Relaxed structures: ZrSb

One point defect at a time was put into ZrSb: Zr vacancy (10-fold site); Sb vacancy (9-fold site); H interstitial. The perfect cell has 36 atoms. Its lattice was held, and the atoms relaxed.

ZrSb (Cmcm), relaxed in r2SCAN:
{"group": "Cmcm", "cell": {"a": 3.845, "b": 10.49, "c": 14.135}, "sites": [["Sb", "4c", 0, 0.166, 0.75], ["Sb", "8f", 0, 0.1416, 0.049], ["Zr", "4c", 0, 0.1234, 0.25], ["Zr", "8f", 0, 0.4284, 0.1075]]}

ZrSb (Cmcm), relaxed in PBEsol:
{"group": "Cmcm", "cell": {"a": 3.761, "b": 10.393, "c": 14.036}, "sites": [["Sb", "4c", 0, 0.1696, 0.75], ["Sb", "8f", 0, 0.1429, 0.0489], ["Zr", "4c", 0, 0.1187, 0.25], ["Zr", "8f", 0, 0.4286, 0.1085]]}

A neutral Zr vacancy (10-fold site) in ZrSb (Cmcm), 36-atom cell, relaxed in r2SCAN:
35
Lattice="5.7674 -5.245 0 -5.7674 -5.245 0 0 0 -14.1353" pbc="T T T"
Sb -0.039 -8.986 -13.475
Sb -1.883 -3.741 -13.475
Sb 1.922 -3.732 -13.459
Zr 0 -5.966 -12.598
Zr 3.845 -5.966 -12.598
Sb -1.985 -6.88 -10.659
Sb 0.063 -1.635 -10.659
Zr -0.151 -9.141 -10.598
Sb 1.922 -7.034 -10.613
Zr -1.772 -3.896 -10.598
Zr 1.922 -3.937 -10.598
Zr -3.845 -6.02 -8.575
Zr 0.004 -6.021 -8.597
Zr 3.841 -6.021 -8.597
Sb -0.004 -9.02 -7.758
Sb -1.919 -3.775 -7.758
Sb 1.922 -3.785 -7.747
Sb -1.912 -6.755 -6.372
Sb 1.922 -6.75 -6.373
Sb -0.01 -1.51 -6.372
Zr -3.845 -4.505 -5.549
Zr -0.007 -4.516 -5.54
Zr 3.852 -4.516 -5.54
Sb 0.013 -8.775 -3.518
Zr -1.917 -6.562 -3.522
Zr 1.922 -6.564 -3.518
Sb -1.935 -3.53 -3.518
Sb 1.922 -3.522 -3.545
Zr -0.005 -1.317 -3.522
Zr -3.845 -4.513 -1.47
Zr 0.015 -4.49 -1.536
Zr 3.83 -4.49 -1.536
Sb -1.881 -6.758 -0.692
Sb 1.922 -6.687 -0.654
Sb -0.041 -1.513 -0.692

A neutral Zr vacancy (10-fold site) in ZrSb (Cmcm), 36-atom cell, relaxed in PBEsol:
35
Lattice="5.6418 -5.1963 0 -5.6418 -5.1963 0 0 0 -14.036" pbc="T T T"
Sb -0.026 -8.907 -13.375
Sb -1.854 -3.711 -13.375
Sb 1.881 -3.692 -13.361
Zr 0.01 -5.917 -12.496
Zr 3.751 -5.917 -12.496
Sb -1.97 -6.837 -10.617
Sb 0.089 -1.641 -10.617
Zr -0.163 -9.094 -10.527
Sb 1.881 -7.004 -10.527
Zr 1.881 -3.957 -10.515
Zr -1.718 -3.897 -10.527
Zr -0.004 -5.961 -8.551
Zr 3.765 -5.961 -8.551
Zr -3.761 -5.948 -8.524
Sb -0.008 -8.921 -7.703
Sb -1.873 -3.725 -7.703
Sb 1.881 -3.737 -7.689
Sb -1.873 -6.7 -6.326
Sb 1.881 -6.693 -6.333
Sb -0.007 -1.503 -6.326
Zr -3.761 -4.46 -5.498
Zr -0.007 -4.475 -5.486
Zr 3.769 -4.475 -5.486
Sb 0.008 -8.653 -3.495
Zr -1.886 -6.454 -3.49
Zr 1.881 -6.456 -3.497
Sb -1.889 -3.457 -3.495
Sb 1.881 -3.458 -3.513
Zr 0.005 -1.258 -3.49
Zr -3.761 -4.475 -1.489
Zr 0.01 -4.456 -1.533
Zr 3.751 -4.456 -1.533
Sb -1.851 -6.712 -0.668
Sb 1.881 -6.645 -0.656
Sb -0.029 -1.516 -0.668

A neutral Sb vacancy (9-fold site) in ZrSb (Cmcm), 36-atom cell, relaxed in r2SCAN:
35
Lattice="5.7674 -5.245 0 -5.7674 -5.245 0 0 0 -14.1353" pbc="T T T"
Sb -0.081 -9.015 -13.439
Sb -1.841 -3.77 -13.439
Zr -0.051 -6.08 -12.597
Zr 3.896 -6.08 -12.597
Zr -3.845 -5.916 -12.628
Zr -0.027 -9.218 -10.606
Sb -1.98 -7.03 -10.614
Sb 1.922 -7.031 -10.615
Zr -1.896 -3.973 -10.606
Sb 0.057 -1.785 -10.614
Zr 1.922 -4.048 -10.539
Zr -3.845 -6 -8.568
Zr -0.01 -6.014 -8.598
Zr 3.855 -6.014 -8.598
Sb -0.004 -9.024 -7.762
Sb -1.918 -3.779 -7.762
Sb 1.922 -3.788 -7.762
Sb -1.92 -6.735 -6.376
Sb 1.922 -6.726 -6.386
Sb -0.003 -1.49 -6.376
Zr -3.845 -4.497 -5.567
Zr -0.005 -4.505 -5.546
Zr 3.85 -4.505 -5.546
Sb 0.023 -8.723 -3.553
Sb -1.945 -3.478 -3.553
Zr -1.934 -6.52 -3.538
Zr 1.922 -6.503 -3.546
Sb 1.922 -3.497 -3.519
Zr 0.012 -1.275 -3.538
Zr -0.102 -4.473 -1.563
Zr 3.947 -4.473 -1.563
Zr -3.845 -4.41 -1.49
Sb -1.996 -6.758 -0.673
Sb 0.074 -1.513 -0.673
Sb 1.922 -6.428 -0.641

A neutral Sb vacancy (9-fold site) in ZrSb (Cmcm), 36-atom cell, relaxed in PBEsol:
35
Lattice="5.6418 -5.1963 0 -5.6418 -5.1963 0 0 0 -14.036" pbc="T T T"
Sb -0.068 -8.915 -13.346
Sb -1.812 -3.719 -13.346
Zr -0.029 -5.989 -12.499
Zr 3.79 -5.989 -12.499
Zr -3.761 -5.885 -12.525
Zr -0.018 -9.172 -10.537
Sb -1.924 -6.986 -10.54
Sb 1.881 -6.991 -10.536
Zr -1.863 -3.975 -10.537
Zr 1.881 -4.033 -10.52
Sb 0.043 -1.79 -10.54
Zr -0.008 -5.954 -8.556
Zr 3.77 -5.954 -8.556
Zr -3.761 -5.938 -8.526
Sb -0.002 -8.923 -7.706
Sb -1.879 -3.727 -7.706
Sb 1.881 -3.731 -7.728
Sb -1.881 -6.681 -6.33
Sb 1.881 -6.674 -6.342
Sb 0 -1.485 -6.33
Zr -3.761 -4.452 -5.504
Zr 0.003 -4.457 -5.497
Zr 3.758 -4.457 -5.497
Sb 0.006 -8.617 -3.515
Zr -1.879 -6.414 -3.506
Zr 1.881 -6.412 -3.509
Sb -1.886 -3.421 -3.515
Sb 1.881 -3.423 -3.497
Zr -0.001 -1.218 -3.506
Zr -3.761 -4.385 -1.505
Zr -0.045 -4.44 -1.531
Zr 3.807 -4.44 -1.531
Sb -1.945 -6.7 -0.667
Sb 0.064 -1.503 -0.667
Sb 1.881 -6.505 -0.647

A neutral H interstitial in ZrSb (Cmcm), 36-atom cell, relaxed in r2SCAN:
{"group": "Amm2", "cell": {"a": 14.135, "b": 11.535, "c": 10.49}, "sites": [["H", "2a", 0, 0, 0.8732], ["Sb", "2a", 0, 0, 0.1733], ["Sb", "2b", 0.5, 0, 0.5026], ["Sb", "4c", 0.201, 0, 0.478], ["Sb", "4c", 0.299, 0, 0.195], ["Sb", "4d", 0, 0.1691, 0.6667], ["Sb", "4e", 0.5, 0.1667, 0.0029], ["Sb", "8f", 0.201, 0.1668, 0.9776], ["Sb", "8f", 0.2988, 0.1663, 0.6949], ["Zr", "2a", 0, 0, 0.4604], ["Zr", "2b", 0.5, 0, 0.2133], ["Zr", "4c", 0.1416, 0, 0.7657], ["Zr", "4c", 0.3574, 0, 0.9078], ["Zr", "4d", 0, 0.1641, 0.9578], ["Zr", "4e", 0.5, 0.1663, 0.7134], ["Zr", "8f", 0.1429, 0.1667, 0.2653], ["Zr", "8f", 0.3575, 0.1667, 0.4081]]}

A neutral H interstitial in ZrSb (Cmcm), 36-atom cell, relaxed in PBEsol:
{"group": "Amm2", "cell": {"a": 14.036, "b": 11.284, "c": 10.393}, "sites": [["H", "2a", 0, 0, 0.8685], ["Sb", "2a", 0, 0, 0.1694], ["Sb", "2b", 0.5, 0, 0.5062], ["Sb", "4c", 0.2011, 0, 0.4792], ["Sb", "4c", 0.299, 0, 0.1938], ["Sb", "4d", 0, 0.169, 0.6642], ["Sb", "4e", 0.5, 0.1667, 0.0064], ["Sb", "8f", 0.2012, 0.1668, 0.979], ["Sb", "8f", 0.2988, 0.1664, 0.6936], ["Zr", "2a", 0, 0, 0.4561], ["Zr", "2b", 0.5, 0, 0.218], ["Zr", "4c", 0.1407, 0, 0.7656], ["Zr", "4c", 0.3583, 0, 0.9077], ["Zr", "4d", 0, 0.1652, 0.9543], ["Zr", "4e", 0.5, 0.1664, 0.7181], ["Zr", "8f", 0.142, 0.1666, 0.2655], ["Zr", "8f", 0.3584, 0.1667, 0.408]]}
